Computed properties of CuSbS2 (Pmn21)

This crystal was modelled from CuSbSe2 (Pmn21; itself made from SnSe by substitution) by replacing Se by S.

Method
We optimised the atoms and lattice with plane-wave PBE+D3(BJ) in VASP, keeping the symmetry.

Computing times, on virtual CPUs of a shared server
Method | k-points | One run
PBE+D3(BJ) (VASP) | 10×3×10 | 3.8 min on 2 CPUs
One run is the wall time to compute the 8-atom cell from scratch, at fixed geometry with those k-points, plus any analysis of its bands, orbitals and charges, which differs between methods.

An atom moved by 1.4 Å as the cell relaxed, so its bonds may not be those that it was built with. The cell's proportions changed by 24% as it relaxed. The density of states is a broadened average over interpolated bands, and can be 20% or more from the value at the Fermi level itself. The formation energy's elemental references include the S8 molecule.

Structure
The crystal is orthorhombic (Pmn21). Its primitive cell in extended XYZ format, in Å:
8
Lattice="3.872 0 0 0 10.7655 0 0 0 3.8792" pbc="T T T"
Cu 0 5.065 3.215
Cu 1.936 5.7 1.276
S 0 6.753 1.684
S 0 1.105 3.592
S 1.936 4.013 3.623
S 1.936 9.66 1.652
Sb 1.936 1.887 1.207
Sb 0 8.878 3.147

Properties
Method | Formation energy (eV/atom) | Volume per atom (Å³) | Density of states at E_F (states/eV per atom)
PBE+D3(BJ) | −0.255 | 20.21 | 0.09

It has no band gap in PBE+D3(BJ), and the states at the Fermi level are mainly Cu d and S p.

Experiment
A sample of this composition has been made, with a cell that fits Pnma (Esperto et al., 2022).